Relaxed structures: Sc4C3

In Sc4C3, one Sc atom in 16 was replaced by Mn, In or Sb. All runs used one cell of 28 atoms, in which the atoms and the lattice relaxed.

Sc4C3 (I-43d), relaxed in vdW-DF3-opt2 (Quantum ESPRESSO):
{"group": "I-43d", "cell": {"a": 7.156}, "sites": [["C", "12a", 0, 0.25, 0.375], ["Sc", "16c", 0.051, 0.051, 0.051]]}

Sc4C3 (I-43d), relaxed in r2SCAN+rVV10 (our DFT code):
{"group": "I-43d", "cell": {"a": 7.184}, "sites": [["C", "12a", 0, 0.25, 0.375], ["Sc", "16c", 0.0498, 0.0498, 0.0498]]}

Sc4C3 (I-43d), relaxed in HSEsol (our DFT code):
{"group": "I-43d", "cell": {"a": 7.135}, "sites": [["C", "12a", 0, 0.25, 0.375], ["Sc", "16c", 0.0501, 0.0501, 0.0501]]}

Mn substituting for Sc in Sc4C3 (I-43d), 1 in 16, spin-polarized, relaxed in r2SCAN (our DFT code):
{"group": "R3", "cell": {"a": 10.087, "c": 12.598}, "sites": [["C", "9b", 0.0382, 0.2169, 0.9674], ["C", "9b", 0.0394, 0.8274, 0.2099], ["C", "9b", 0.0466, 0.2118, 0.4584], ["C", "9b", 0.0477, 0.8489, 0.7048], ["Mn", "3a", 0, 0, 0.772], ["Sc", "3a", 0, 0, 0.0442], ["Sc", "3a", 0, 0, 0.2952], ["Sc", "3a", 0, 0, 0.5474], ["Sc", "9b", 0.1288, 0.3617, 0.8184], ["Sc", "9b", 0.1336, 0.3695, 0.3179], ["Sc", "9b", 0.1362, 0.7656, 0.0697], ["Sc", "9b", 0.1372, 0.7651, 0.5673]]}

Mn substituting for Sc in Sc4C3 (I-43d), 1 in 16, spin-polarized, relaxed in PBEsol (our DFT code) (doubtful):
{"group": "R3", "cell": {"a": 9.987, "c": 12.516}, "sites": [["C", "9b", 0.0327, 0.224, 0.9741], ["C", "9b", 0.0375, 0.824, 0.2113], ["C", "9b", 0.046, 0.8525, 0.7068], ["C", "9b", 0.0492, 0.2137, 0.4597], ["Mn", "3a", 0, 0, 0.7545], ["Sc", "3a", 0, 0, 0.039], ["Sc", "3a", 0, 0, 0.2946], ["Sc", "3a", 0, 0, 0.5471], ["Sc", "9b", 0.126, 0.3623, 0.8182], ["Sc", "9b", 0.1301, 0.3691, 0.3166], ["Sc", "9b", 0.1364, 0.7631, 0.0704], ["Sc", "9b", 0.1376, 0.7607, 0.5648]]}

Mn substituting for Sc in Sc4C3 (I-43d), 1 in 16, spin-polarized, relaxed in r2SCAN+rVV10 (our DFT code):
{"group": "R3", "cell": {"a": 10.059, "c": 12.553}, "sites": [["C", "9b", 0.0387, 0.2166, 0.9671], ["C", "9b", 0.0396, 0.8278, 0.2098], ["C", "9b", 0.0465, 0.2117, 0.4584], ["C", "9b", 0.0474, 0.8481, 0.705], ["Mn", "3a", 0, 0, 0.7733], ["Sc", "3a", 0, 0, 0.0454], ["Sc", "3a", 0, 0, 0.2963], ["Sc", "3a", 0, 0, 0.5482], ["Sc", "9b", 0.1284, 0.3624, 0.8181], ["Sc", "9b", 0.1331, 0.3699, 0.3176], ["Sc", "9b", 0.1353, 0.7643, 0.0694], ["Sc", "9b", 0.1371, 0.7638, 0.5669]]}

Mn substituting for Sc in Sc4C3 (I-43d), 1 in 16, spin-polarized, relaxed in HSE06 (our DFT code):
{"group": "R3", "cell": {"a": 10.084, "c": 12.56}, "sites": [["C", "9b", 0.0401, 0.2153, 0.9652], ["C", "9b", 0.0408, 0.8298, 0.2092], ["C", "9b", 0.0461, 0.2111, 0.458], ["C", "9b", 0.0479, 0.8452, 0.7043], ["Mn", "3a", 0, 0, 0.7793], ["Sc", "3a", 0, 0, 0.0451], ["Sc", "3a", 0, 0, 0.2962], ["Sc", "3a", 0, 0, 0.5485], ["Sc", "9b", 0.1304, 0.3627, 0.8185], ["Sc", "9b", 0.1345, 0.3692, 0.318], ["Sc", "9b", 0.1358, 0.7658, 0.0697], ["Sc", "9b", 0.1377, 0.7662, 0.5674]]}

Mn substituting for Sc in Sc4C3 (I-43d), 1 in 16, spin-polarized, relaxed in HSEsol (our DFT code):
{"group": "R3", "cell": {"a": 10.001, "c": 12.456}, "sites": [["C", "9b", 0.0401, 0.2154, 0.9653], ["C", "9b", 0.0408, 0.8298, 0.2092], ["C", "9b", 0.0458, 0.2113, 0.4582], ["C", "9b", 0.0476, 0.8457, 0.7045], ["Mn", "3a", 0, 0, 0.7795], ["Sc", "3a", 0, 0, 0.0467], ["Sc", "3a", 0, 0, 0.2974], ["Sc", "3a", 0, 0, 0.5495], ["Sc", "9b", 0.1293, 0.3634, 0.8181], ["Sc", "9b", 0.1336, 0.37, 0.3175], ["Sc", "9b", 0.1348, 0.764, 0.0692], ["Sc", "9b", 0.1372, 0.7643, 0.567]]}

In substituting for Sc in Sc4C3 (I-43d), 1 in 16, relaxed in r2SCAN (our DFT code):
{"group": "R3", "cell": {"a": 10.178, "c": 12.586}, "sites": [["C", "9b", 0.0402, 0.2146, 0.9642], ["C", "9b", 0.0413, 0.8327, 0.2088], ["C", "9b", 0.0417, 0.8263, 0.706], ["C", "9b", 0.0424, 0.2094, 0.4588], ["In", "3a", 0, 0, 0.7912], ["Sc", "3a", 0, 0, 0.0441], ["Sc", "3a", 0, 0, 0.2964], ["Sc", "3a", 0, 0, 0.546], ["Sc", "9b", 0.1325, 0.3643, 0.3168], ["Sc", "9b", 0.1327, 0.7661, 0.0684], ["Sc", "9b", 0.1334, 0.3651, 0.8175], ["Sc", "9b", 0.136, 0.7689, 0.5669]]}

In substituting for Sc in Sc4C3 (I-43d), 1 in 16, relaxed in PBEsol (our DFT code):
{"group": "R3", "cell": {"a": 10.08, "c": 12.46}, "sites": [["C", "9b", 0.0398, 0.215, 0.9647], ["C", "9b", 0.0411, 0.8327, 0.2088], ["C", "9b", 0.0417, 0.8262, 0.7058], ["C", "9b", 0.0421, 0.2095, 0.4589], ["In", "3a", 0, 0, 0.7936], ["Sc", "3a", 0, 0, 0.0461], ["Sc", "3a", 0, 0, 0.2985], ["Sc", "3a", 0, 0, 0.548], ["Sc", "9b", 0.1311, 0.7635, 0.0675], ["Sc", "9b", 0.1313, 0.3656, 0.3159], ["Sc", "9b", 0.1317, 0.3661, 0.8168], ["Sc", "9b", 0.1345, 0.7665, 0.5663]]}

In substituting for Sc in Sc4C3 (I-43d), 1 in 16, relaxed in r2SCAN+rVV10 (our DFT code):
{"group": "R3", "cell": {"a": 10.146, "c": 12.546}, "sites": [["C", "9b", 0.0404, 0.2145, 0.9641], ["C", "9b", 0.0413, 0.8328, 0.2088], ["C", "9b", 0.0419, 0.8266, 0.7059], ["C", "9b", 0.0424, 0.2095, 0.4588], ["In", "3a", 0, 0, 0.7924], ["Sc", "3a", 0, 0, 0.0451], ["Sc", "3a", 0, 0, 0.2974], ["Sc", "3a", 0, 0, 0.547], ["Sc", "9b", 0.1321, 0.765, 0.0681], ["Sc", "9b", 0.1321, 0.365, 0.3165], ["Sc", "9b", 0.1328, 0.3657, 0.8172], ["Sc", "9b", 0.1355, 0.7677, 0.5667]]}

In substituting for Sc in Sc4C3 (I-43d), 1 in 16, relaxed in HSE06 (our DFT code):
{"group": "R3", "cell": {"a": 10.161, "c": 12.559}, "sites": [["C", "9b", 0.0404, 0.214, 0.9635], ["C", "9b", 0.0414, 0.8328, 0.2088], ["C", "9b", 0.0419, 0.827, 0.7061], ["C", "9b", 0.0424, 0.2094, 0.4588], ["In", "3a", 0, 0, 0.7915], ["Sc", "3a", 0, 0, 0.0441], ["Sc", "3a", 0, 0, 0.2964], ["Sc", "3a", 0, 0, 0.5459], ["Sc", "9b", 0.133, 0.3643, 0.317], ["Sc", "9b", 0.1331, 0.7668, 0.0684], ["Sc", "9b", 0.1338, 0.3652, 0.8176], ["Sc", "9b", 0.1361, 0.7691, 0.5671]]}

In substituting for Sc in Sc4C3 (I-43d), 1 in 16, relaxed in HSEsol (our DFT code):
{"group": "R3", "cell": {"a": 10.075, "c": 12.459}, "sites": [["C", "9b", 0.0407, 0.214, 0.9635], ["C", "9b", 0.0417, 0.833, 0.2087], ["C", "9b", 0.0423, 0.8275, 0.706], ["C", "9b", 0.0428, 0.2094, 0.4586], ["In", "3a", 0, 0, 0.7932], ["Sc", "3a", 0, 0, 0.0457], ["Sc", "3a", 0, 0, 0.2979], ["Sc", "3a", 0, 0, 0.5475], ["Sc", "9b", 0.1323, 0.3656, 0.3166], ["Sc", "9b", 0.1323, 0.7649, 0.068], ["Sc", "9b", 0.1328, 0.3662, 0.8172], ["Sc", "9b", 0.1352, 0.7672, 0.5667]]}

Sb substituting for Sc in Sc4C3 (I-43d), 1 in 16, relaxed in r2SCAN (our DFT code):
{"group": "R3", "cell": {"a": 10.191, "c": 12.689}, "sites": [["C", "9b", 0.0355, 0.2288, 0.9723], ["C", "9b", 0.0434, 0.8327, 0.2087], ["C", "9b", 0.0442, 0.8353, 0.7048], ["C", "9b", 0.0482, 0.2091, 0.459], ["Sb", "3a", 0, 0, 0.7852], ["Sc", "3a", 0, 0, 0.0271], ["Sc", "3a", 0, 0, 0.2928], ["Sc", "3a", 0, 0, 0.5453], ["Sc", "9b", 0.1291, 0.3631, 0.3186], ["Sc", "9b", 0.1354, 0.3719, 0.8173], ["Sc", "9b", 0.1361, 0.7666, 0.0699], ["Sc", "9b", 0.1361, 0.7716, 0.566]]}

Sb substituting for Sc in Sc4C3 (I-43d), 1 in 16, relaxed in PBEsol (our DFT code):
{"group": "R3", "cell": {"a": 10.087, "c": 12.545}, "sites": [["C", "9b", 0.0365, 0.2282, 0.9716], ["C", "9b", 0.0439, 0.8335, 0.7051], ["C", "9b", 0.0444, 0.8349, 0.2077], ["C", "9b", 0.0472, 0.2094, 0.4593], ["Sb", "3a", 0, 0, 0.788], ["Sc", "3a", 0, 0, 0.0332], ["Sc", "3a", 0, 0, 0.2957], ["Sc", "3a", 0, 0, 0.5472], ["Sc", "9b", 0.1284, 0.3645, 0.3174], ["Sc", "9b", 0.1334, 0.7632, 0.0689], ["Sc", "9b", 0.1336, 0.3733, 0.8168], ["Sc", "9b", 0.1358, 0.7686, 0.5653]]}

Sb substituting for Sc in Sc4C3 (I-43d), 1 in 16, relaxed in vdW-DF3-opt2 (Quantum ESPRESSO):
{"group": "R3", "cell": {"a": 10.122, "c": 12.59}, "sites": [["C", "9b", 0.0371, 0.2281, 0.9713], ["C", "9b", 0.0439, 0.8324, 0.705], ["C", "9b", 0.0446, 0.8354, 0.2076], ["C", "9b", 0.0472, 0.2093, 0.4592], ["Sb", "3a", 0, 0, 0.7883], ["Sc", "3a", 0, 0, 0.0339], ["Sc", "3a", 0, 0, 0.2959], ["Sc", "3a", 0, 0, 0.5471], ["Sc", "9b", 0.1284, 0.3643, 0.3174], ["Sc", "9b", 0.1333, 0.7632, 0.069], ["Sc", "9b", 0.134, 0.3735, 0.8169], ["Sc", "9b", 0.1361, 0.7686, 0.5652]]}

Sb substituting for Sc in Sc4C3 (I-43d), 1 in 16, relaxed in r2SCAN+rVV10 (our DFT code):
{"group": "R3", "cell": {"a": 10.156, "c": 12.654}, "sites": [["C", "9b", 0.0362, 0.2287, 0.972], ["C", "9b", 0.0439, 0.8334, 0.2084], ["C", "9b", 0.0442, 0.8347, 0.705], ["C", "9b", 0.0483, 0.2093, 0.459], ["Sb", "3a", 0, 0, 0.7857], ["Sc", "3a", 0, 0, 0.0291], ["Sc", "3a", 0, 0, 0.2939], ["Sc", "3a", 0, 0, 0.5459], ["Sc", "9b", 0.1288, 0.3638, 0.3182], ["Sc", "9b", 0.1348, 0.3726, 0.8172], ["Sc", "9b", 0.1352, 0.7651, 0.0696], ["Sc", "9b", 0.1361, 0.7701, 0.5657]]}

Sb substituting for Sc in Sc4C3 (I-43d), 1 in 16, relaxed in HSE06 (our DFT code):
{"group": "R3", "cell": {"a": 10.174, "c": 12.665}, "sites": [["C", "9b", 0.0353, 0.2287, 0.9719], ["C", "9b", 0.0433, 0.8322, 0.2089], ["C", "9b", 0.0447, 0.8367, 0.7049], ["C", "9b", 0.0485, 0.2091, 0.4588], ["Sb", "3a", 0, 0, 0.7853], ["Sc", "3a", 0, 0, 0.0259], ["Sc", "3a", 0, 0, 0.2925], ["Sc", "3a", 0, 0, 0.5452], ["Sc", "9b", 0.1296, 0.3633, 0.3188], ["Sc", "9b", 0.1358, 0.3721, 0.8175], ["Sc", "9b", 0.1358, 0.7719, 0.5663], ["Sc", "9b", 0.1369, 0.7675, 0.0699]]}

Sb substituting for Sc in Sc4C3 (I-43d), 1 in 16, relaxed in HSEsol (our DFT code):
{"group": "R3", "cell": {"a": 10.086, "c": 12.563}, "sites": [["C", "9b", 0.0363, 0.2287, 0.9717], ["C", "9b", 0.0441, 0.8335, 0.2083], ["C", "9b", 0.0448, 0.8361, 0.705], ["C", "9b", 0.0486, 0.2094, 0.4589], ["Sb", "3a", 0, 0, 0.7861], ["Sc", "3a", 0, 0, 0.0291], ["Sc", "3a", 0, 0, 0.2943], ["Sc", "3a", 0, 0, 0.5463], ["Sc", "9b", 0.129, 0.3644, 0.3183], ["Sc", "9b", 0.1347, 0.3733, 0.8172], ["Sc", "9b", 0.1355, 0.7652, 0.0695], ["Sc", "9b", 0.1358, 0.7696, 0.5658]]}
